Relaxed structures: SrCdSi3

Films of SrCdSi3 with (100) faces were cut to different thicknesses. Each has the bulk's composition, and bare surfaces. Indices refer to the conventional cell of the ordered crystal (I4mm). The in-plane lattice was held at the bulk's, and all atoms relaxed.

SrCdSi3 (I4mm), relaxed in PBEsol (SIESTA):
{"group": "I4mm", "cell": {"a": 4.592, "c": 9.916}, "sites": [["Cd", "2a", 0, 0, 0.3758], ["Si", "2a", 0, 0, 0.6373], ["Si", "4b", 0, 0.5, 0.2356], ["Sr", "2a", 0, 0, 0.9932]]}

The (100) surface of SrCdSi3 (I4mm), 4.6 Å film, relaxed in PBE (VASP):
10
Lattice="4.6393 0 0 0 10.042 0 0 0 15.3197" pbc="T T F"
Cd 2.32 1.224 6.408
Si 0 2.734 6.504
Sr 2.32 5.143 6.566
Si 0 7.661 6.573
Si 2.32 8.568 6.555
Si 2.32 2.64 8.747
Sr 0 0.122 8.754
Si 0 3.547 8.765
Si 2.32 7.755 8.816
Cd 0 6.245 8.912

The (100) surface of SrCdSi3 (I4mm), 4.6 Å film, relaxed in PBEsol (SIESTA):
10
Lattice="4.5921 0 0 0 9.9146 0 0 0 15.3197" pbc="T T F"
Cd 2.296 1.23 6.431
Si 0 2.681 6.487
Si 0 7.553 6.546
Sr 2.296 5.063 6.607
Si 2.296 8.484 6.569
Sr 0 0.106 8.712
Si 2.296 2.596 8.773
Si 0 3.526 8.751
Si 2.296 7.638 8.833
Cd 0 6.187 8.888

The (100) surface of SrCdSi3 (I4mm), 7.0 Å film, relaxed in PBE (VASP):
15
Lattice="4.6393 0 0 0 10.042 0 0 0 17.6393" pbc="T T F"
Cd 2.32 1.247 6.437
Si 0 7.682 6.546
Si 0 2.697 6.592
Sr 2.32 5.123 6.626
Si 2.32 8.629 6.616
Sr 0 0.068 8.82
Si 2.32 2.585 8.82
Si 0 3.673 8.82
Cd 0 6.28 8.82
Si 2.32 7.611 8.82
Si 0 2.697 11.047
Sr 2.32 5.123 11.013
Si 2.32 8.629 11.023
Si 0 7.682 11.093
Cd 2.32 1.247 11.202

The (100) surface of SrCdSi3 (I4mm), 7.0 Å film, relaxed in PBEsol (SIESTA):
15
Lattice="4.5921 0 0 0 9.9146 0 0 0 17.6393" pbc="T T F"
Cd 2.296 1.238 6.471
Si 0 7.562 6.544
Si 0 2.665 6.586
Si 2.296 8.535 6.625
Sr 2.296 5.051 6.667
Sr 0 0.059 8.82
Si 2.296 2.552 8.82
Si 0 3.635 8.82
Cd 0 6.206 8.82
Si 2.296 7.517 8.82
Sr 2.296 5.051 10.972
Si 2.296 8.535 11.015
Si 0 2.665 11.054
Si 0 7.562 11.095
Cd 2.296 1.238 11.169

The (100) surface of SrCdSi3 (I4mm), 9.3 Å film, relaxed in PBE (VASP):
20
Lattice="4.6393 0 0 0 10.042 0 0 0 19.959" pbc="T T F"
Cd 2.32 1.227 6.454
Si 0 7.638 6.583
Si 2.32 8.631 6.647
Sr 2.32 5.145 6.659
Si 0 2.655 6.78
Si 2.32 2.686 8.735
Sr 0 0.026 8.847
Si 2.32 7.61 8.812
Si 0 3.719 8.945
Cd 0 6.304 8.926
Cd 2.32 1.283 11.033
Si 2.32 8.74 11.014
Si 0 2.589 11.147
Sr 2.32 5.047 11.112
Si 0 7.707 11.224
Si 2.32 7.676 13.179
Sr 0 0.125 13.3
Si 0 3.61 13.312
Si 2.32 2.617 13.376
Cd 0 6.248 13.505

The (100) surface of SrCdSi3 (I4mm), 9.3 Å film, relaxed in PBEsol (SIESTA):
20
Lattice="4.5921 0 0 0 9.9146 0 0 0 19.959" pbc="T T F"
Cd 2.296 1.226 6.495
Si 0 7.536 6.609
Sr 2.296 5.068 6.715
Si 2.296 8.539 6.664
Si 0 2.621 6.757
Si 2.296 2.643 8.772
Si 2.296 7.513 8.828
Sr 0 0.029 8.858
Si 0 3.672 8.936
Cd 0 6.216 8.927
Cd 2.296 1.259 11.032
Si 2.296 8.629 11.023
Si 0 2.555 11.131
Sr 2.296 4.986 11.101
Si 0 7.6 11.187
Sr 0 0.11 13.244
Si 2.296 7.578 13.202
Si 0 3.581 13.295
Si 2.296 2.578 13.35
Cd 0 6.183 13.464
